Relaxed structures from a DFT study of In on B's site in BAs (F-43m); neutral

They can include metastable forms, forms that only their symmetry keeps from distorting, and reference structures, such as a clean host or a free molecule. Many lattices were held, and may come from another functional.

A supercell with the defect (32 As, 31 B and 1 In atoms), relaxed in r2SCAN:
64
Lattice="0 9.573 0 -9.573 0 0 0 0 9.573" pbc="T T T"
B -7.126 2.447 0.007
B -2.447 7.126 0.006
As -3.592 1.195 1.193
As -5.953 3.62 1.191
As -1.195 3.592 1.193
As -8.378 5.981 1.193
As -3.62 5.953 1.191
As -5.981 8.378 1.193
As -8.186 1.387 1.386
As -1.387 8.186 1.386
B -7.126 0.008 2.446
B -9.565 2.447 2.446
B -4.783 2.393 2.392
B -7.18 4.79 2.392
B -2.394 4.783 2.392
B -0.008 7.126 2.446
B -4.79 7.179 2.392
B -2.447 9.565 2.446
As -5.953 1.192 3.619
As -1.195 1.195 3.59
As -8.381 3.62 3.619
As -3.588 3.588 3.587
As -5.985 5.985 3.587
As -1.192 5.953 3.619
As -8.378 8.378 3.59
As -3.62 8.381 3.619
B -4.787 0 4.785
B 0 0 4.785
B -7.179 2.394 4.789
B -2.394 2.393 4.782
B -4.787 4.786 4.785
B 0 4.786 4.785
B -7.18 7.179 4.782
B -2.394 7.179 4.789
As -8.378 1.195 5.98
As -3.62 1.192 5.952
As -5.985 3.588 5.983
As -1.192 3.62 5.952
As -8.381 5.953 5.952
As -3.588 5.985 5.983
As -5.953 8.381 5.952
As -1.195 8.378 5.98
B -2.447 0.008 7.124
B -0.008 2.447 7.124
B -9.565 7.126 7.124
B -7.126 9.565 7.124
B -4.79 2.394 7.178
B -7.179 4.783 7.178
B -2.394 4.79 7.178
B -4.783 7.179 7.178
As -1.387 1.387 8.185
As -8.186 8.186 8.185
As -5.981 1.195 8.377
As -8.378 3.592 8.377
As -3.62 3.62 8.38
As -5.953 5.953 8.38
As -1.195 5.981 8.377
As -3.592 8.378 8.377
B -4.787 0 9.572
In 0 0 9.571
B -2.447 2.447 9.564
B -4.787 4.786 9.572
B 0 4.786 9.572
B -7.126 7.126 9.564

A supercell with the defect (108 As, 107 B and 1 In atoms), relaxed in r2SCAN:
216
Lattice="0 14.3596 0 -14.3596 0 0 0 0 14.3596" pbc="T T T"
B -9.566 0 0
B -4.794 0 0
B -7.18 2.396 0
B -11.903 2.457 0.007
B -9.545 4.815 0
B -4.814 4.815 0
B 0 4.794 0
B -11.963 7.18 0
B -7.18 7.18 0
B -2.396 7.18 0
B -9.545 9.545 0
B -4.815 9.545 0
B 0 9.566 0
B -2.457 11.902 0.009
B -7.18 11.964 0
In -0.002 14.358 0.002
As -8.373 1.199 1.199
As -3.598 1.195 1.196
As -10.723 3.636 1.196
As -5.987 3.595 1.198
As -1.196 3.597 1.196
As -13.161 5.987 1.199
As -8.364 5.995 1.198
As -3.595 5.987 1.198
As -10.765 8.372 1.198
As -5.995 8.364 1.198
As -1.199 8.373 1.199
As -3.637 10.723 1.197
As -13.164 10.762 1.196
As -8.373 10.765 1.198
As -10.762 13.164 1.196
As -5.987 13.161 1.199
As -12.965 1.394 1.393
As -1.397 12.963 1.397
B -7.18 0 2.396
B -9.561 2.399 2.399
B -4.789 2.394 2.394
B -11.96 4.798 2.399
B -7.178 4.79 2.396
B -2.394 4.79 2.394
B -9.569 7.181 2.396
B -4.79 7.179 2.396
B 0 7.18 2.396
B -11.965 9.571 2.394
B -7.181 9.57 2.396
B -2.399 9.561 2.399
B -9.57 11.966 2.394
B -4.798 11.961 2.399
B -11.902 0.009 2.457
B -14.35 2.458 2.457
B -0.009 11.902 2.457
B -2.457 14.351 2.457
As -10.723 1.196 3.637
As -5.987 1.197 3.595
As -1.196 1.195 3.598
As -13.164 3.636 3.637
As -8.371 3.595 3.595
As -3.59 3.589 3.59
As -10.765 5.989 3.595
As -5.983 5.982 3.592
As -1.198 5.987 3.595
As -13.162 8.372 3.595
As -8.377 8.377 3.592
As -3.595 8.37 3.595
As -1.197 10.723 3.637
As -10.77 10.77 3.59
As -5.989 10.764 3.595
As -13.164 13.164 3.598
As -8.373 13.162 3.595
As -3.637 13.163 3.637
B -9.545 0 4.814
B -4.815 0 4.814
B 0 0 4.794
B -11.96 2.399 4.798
B -7.178 2.397 4.79
B -2.394 2.394 4.789
B -9.571 4.789 4.788
B -4.786 4.787 4.786
B 0 4.815 4.814
B -11.963 7.181 4.79
B -7.18 7.18 4.787
B -2.396 7.179 4.79
B 0 9.545 4.814
B -9.573 9.573 4.786
B -4.788 9.571 4.788
B -11.965 11.966 4.789
B -7.181 11.964 4.79
B -2.399 11.961 4.798
As -13.161 1.199 5.987
As -8.365 1.198 5.996
As -3.595 1.197 5.987
As -10.765 3.595 5.989
As -5.983 3.592 5.983
As -1.198 3.595 5.987
As -13.162 5.995 5.996
As -8.376 5.984 5.984
As -3.592 5.982 5.983
As -10.767 8.377 5.983
As -5.984 8.375 5.984
As -1.198 8.364 5.995
As -13.162 10.764 5.987
As -8.377 10.767 5.983
As -3.595 10.764 5.989
As -10.765 13.162 5.987
As -5.995 13.161 5.995
As -1.199 13.161 5.987
B -11.963 0 7.18
B -7.18 0 7.18
B -2.396 0 7.18
B -9.569 2.396 7.181
B -4.79 2.397 7.178
B 0 2.396 7.18
B -11.963 4.79 7.181
B -7.18 4.788 7.18
B -2.396 4.79 7.178
B -9.572 7.18 7.18
B -4.787 7.18 7.18
B 0 7.18 7.18
B -11.963 9.57 7.178
B -7.18 9.572 7.18
B -2.396 9.57 7.181
B -9.569 11.964 7.178
B -4.79 11.964 7.181
B 0 11.964 7.18
As -10.765 1.197 8.373
As -5.996 1.198 8.365
As -1.199 1.199 8.373
As -13.162 3.595 8.373
As -8.377 3.592 8.377
As -3.595 3.595 8.371
As -10.768 5.982 8.377
As -5.984 5.984 8.376
As -1.198 5.995 8.364
As -13.162 8.364 8.365
As -8.376 8.375 8.376
As -3.592 8.377 8.377
As -10.765 10.765 8.371
As -5.983 10.767 8.377
As -1.198 10.765 8.373
As -13.161 13.161 8.373
As -8.364 13.162 8.364
As -3.595 13.162 8.373
B -9.545 0 9.545
B -4.814 0 9.545
B 0 4.815 9.545
B 0 9.545 9.545
B 0 0 9.566
B -11.965 2.394 9.57
B -7.181 2.396 9.569
B -2.399 2.399 9.561
B -9.573 4.787 9.573
B -4.788 4.789 9.571
B -11.963 7.179 9.569
B -7.18 7.18 9.572
B -2.396 7.181 9.569
B -9.571 9.571 9.571
B -4.786 9.573 9.573
B -11.96 11.961 9.561
B -7.178 11.964 9.569
B -2.394 11.966 9.57
As -3.637 1.196 10.723
As -1.196 3.636 10.723
As -13.164 10.723 10.723
As -10.723 13.163 10.723
As -13.164 1.196 10.762
As -8.373 1.197 10.765
As -10.77 3.589 10.77
As -5.989 3.595 10.765
As -13.162 5.987 10.765
As -8.377 5.982 10.767
As -3.595 5.989 10.765
As -10.765 8.37 10.765
As -5.983 8.377 10.767
As -1.198 8.372 10.765
As -8.371 10.765 10.765
As -3.59 10.77 10.77
As -5.987 13.162 10.765
As -1.196 13.164 10.762
B -2.457 0.009 11.902
B -0.007 2.457 11.903
B -14.35 11.902 11.902
B -11.903 14.352 11.903
B -7.18 0 11.963
B -9.57 2.394 11.965
B -4.798 2.399 11.96
B -11.965 4.79 11.965
B -7.181 4.79 11.963
B -2.399 4.798 11.96
B -9.569 7.179 11.963
B -4.79 7.181 11.963
B 0 7.18 11.963
B -11.96 9.561 11.96
B -7.178 9.57 11.963
B -2.394 9.571 11.965
B -9.561 11.961 11.96
B -4.789 11.966 11.965
As -1.393 1.394 12.965
As -12.965 12.966 12.965
As -10.762 1.196 13.164
As -5.987 1.199 13.161
As -13.164 3.598 13.164
As -8.373 3.595 13.162
As -3.637 3.636 13.164
As -10.765 5.987 13.162
As -5.996 5.995 13.162
As -1.199 5.987 13.161
As -13.161 8.373 13.161
As -8.365 8.364 13.162
As -3.595 8.372 13.162
As -10.723 10.723 13.164
As -5.987 10.764 13.162
As -1.196 10.762 13.164
As -8.373 13.161 13.161
As -3.598 13.164 13.164
B -2.457 2.458 14.35
B -11.902 11.902 14.35

A supercell with the defect (32 As, 31 B and 1 In atoms), relaxed in HSE06 with r2SCAN's correction to the forces for the k-mesh:
64
Lattice="0 9.5368 0 -9.5368 0 0 0 0 9.5368" pbc="T T T"
B -7.097 2.439 0.005
B -2.437 7.099 0.005
As -3.579 1.19 1.191
As -5.932 3.605 1.189
As -1.191 3.577 1.191
As -3.607 5.929 1.189
As -8.347 5.958 1.191
As -5.959 8.346 1.191
As -8.154 1.383 1.386
As -1.385 8.152 1.385
B -7.097 0.007 2.437
B -9.529 2.44 2.437
B -4.764 2.385 2.384
B -7.152 4.773 2.384
B -2.383 4.766 2.383
B -0.005 7.099 2.437
B -4.771 7.154 2.383
B -2.437 9.532 2.437
As -5.932 1.187 3.607
As -1.191 1.19 3.579
As -8.35 3.605 3.607
As -3.576 3.574 3.576
As -1.189 5.929 3.607
As -5.963 5.961 3.576
As -8.347 8.345 3.579
As -3.607 8.348 3.607
B -9.536 0.001 4.767
B -4.768 0.001 4.768
B -7.151 2.385 4.771
B -2.384 2.385 4.764
B -9.536 4.769 4.768
B -4.767 4.77 4.767
B -7.152 7.153 4.764
B -2.383 7.153 4.771
As -3.607 1.187 5.932
As -1.189 3.605 5.932
As -8.35 5.929 5.932
As -5.932 8.347 5.932
As -8.347 1.19 5.96
As -5.963 3.574 5.963
As -3.576 5.961 5.963
As -1.191 8.346 5.959
B -2.437 0.007 7.097
B -0.005 2.439 7.097
B -9.529 7.099 7.097
B -7.097 9.531 7.097
B -4.771 2.386 7.151
B -7.151 4.766 7.151
B -2.384 4.773 7.151
B -4.764 7.153 7.151
As -1.386 1.383 8.154
As -8.154 8.151 8.154
As -5.96 1.19 8.347
As -8.347 3.577 8.347
As -1.191 5.958 8.347
As -3.579 8.345 8.347
As -3.607 3.605 8.35
As -5.932 5.929 8.35
In -9.536 0.001 9.535
B -4.767 0.001 9.535
B -2.437 2.439 9.529
B -9.536 4.77 9.535
B -4.768 4.769 9.536
B -7.097 7.099 9.529

A supercell with the defect (32 As, 31 B and 1 In atoms), relaxed in PBEsol with r2SCAN's correction to the forces for the k-mesh:
64
Lattice="0 9.5552 0 -9.5552 0 0 0 0 9.5552" pbc="T T T"
In 0 0 0
B -7.111 2.444 0.003
B -4.777 4.779 -0.001
B -2.442 7.113 0.004
As -3.586 1.192 1.193
As -5.943 3.612 1.191
As -1.194 3.584 1.194
As -3.614 5.941 1.191
As -8.364 5.97 1.193
As -5.971 8.362 1.194
As -8.168 1.387 1.388
As -1.39 8.165 1.39
B -7.112 0.006 2.442
B -9.549 2.444 2.442
B -4.774 2.39 2.388
B -7.166 4.781 2.388
B -2.388 4.776 2.388
B -0.004 7.113 2.442
B -4.78 7.167 2.388
B -2.442 9.551 2.442
As -5.943 1.189 3.614
As -1.193 1.192 3.586
As -8.366 3.612 3.614
As -3.583 3.581 3.583
As -1.191 5.941 3.614
As -5.975 5.973 3.583
As -8.363 8.362 3.586
As -3.614 8.364 3.614
B -9.554 0.001 4.777
B -4.777 0.001 4.777
B -7.165 2.39 4.779
B -2.388 2.39 4.774
B -4.777 4.779 4.776
B 0.001 4.779 4.777
B -7.166 7.167 4.774
B -2.388 7.167 4.779
As -3.614 1.189 5.943
As -1.191 3.612 5.943
As -8.366 5.941 5.943
As -5.943 8.364 5.943
As -8.363 1.192 5.971
As -5.974 3.581 5.974
As -3.583 5.973 5.974
As -1.194 8.362 5.971
B -2.442 0.006 7.112
B -0.003 2.444 7.111
B -9.549 7.113 7.112
B -7.111 9.552 7.111
B -4.779 2.39 7.165
B -7.165 4.776 7.165
B -2.388 4.781 7.166
B -4.774 7.167 7.166
As -1.388 1.387 8.168
As -8.168 8.167 8.168
As -5.971 1.192 8.363
As -8.363 3.584 8.363
As -3.614 3.612 8.366
As -5.943 5.941 8.366
As -1.193 5.97 8.363
As -3.586 8.362 8.363
B -2.442 2.444 9.549
B -7.112 7.113 9.549
B -4.777 0.001 9.554
B -9.554 4.778 9.554
